Pt2AuCu (P63/mmc)

The starting structure is a calculated one from the Alexandria database (agm005652294).

How was it computed?
Our DFT code relaxed the cell in r2SCAN, with our DFT code's soft PAW datasets, plane waves to 500 eV, Gaussian smearing of 0.1 eV. That geometry also served for the hybrid HSE06 (our DFT code). A copy was also relaxed with PBEsol (our DFT code) and the machine-learned potential PET-MAD-S 1.6.

Computing times, on virtual CPUs of a shared AMD EPYC server
Method | k-points | One run
r2SCAN (our DFT code) | 15×15×2 | 55 s on 1 CPU
r2SCAN (VASP) | 15×15×2 | not given
PBEsol (our DFT code) | 15×15×2 | 45 s on 1 CPU
HSE06 (our DFT code) | 14×14×2 | 44 s on 8 CPUs
HSEsol (our DFT code) | 14×14×2 | 30 s on 8 CPUs
PET-MAD-S 1.6 | n/a | under 1 s on 1 CPU
One run is the wall time to compute the 8-atom cell from scratch, at fixed geometry with those k-points, plus any analysis of its bands, orbitals and charges, which differs between methods.

HSE06 tends to make a metal's bands too wide and its moments too large, so a GGA is often nearer to measurement. The density of states is a broadened average over interpolated bands, and can be 20% or more from the value at the Fermi level itself.

Where are the atoms?
Hexagonal, P63/mmc (No. 194), with a = 2.763 Å, c = 18.175 Å
Cu 2a (0, 0, 0)
Pt 4f (2/3, 1/3, 0.1142)
Au 2c (1/3, 2/3, 1/4)

What does the calculation predict?
Formation energy (eV/atom): r2SCAN gives −0.081, PBEsol gives −0.058, PET-MAD-S 1.6 gives −0.068
Volume per atom (Å³): r2SCAN gives 15.02, PBEsol gives 14.72, PET-MAD-S 1.6 gives 15.02
Bulk modulus (GPa): PBEsol gives 226, PET-MAD-S 1.6 gives 196
Density of states at E_F (states/eV per atom): r2SCAN gives 0.47, HSE06 gives 0.35, PBEsol gives 0.51
Shear modulus (GPa): PBEsol gives 65, PET-MAD-S 1.6 gives 61
Debye temperature from elasticity (K): PBEsol gives 257, PET-MAD-S 1.6 gives 250
Highest phonon at Γ (cm⁻¹): PBEsol gives 246, PET-MAD-S 1.6 gives 245

It has no band gap in r2SCAN, and the states at the Fermi level are mainly Pt d. It has none in HSE06 or HSEsol either.

What is known of its stability?
At 0 K, PBEsol finds no imaginary vibration at the zone centre.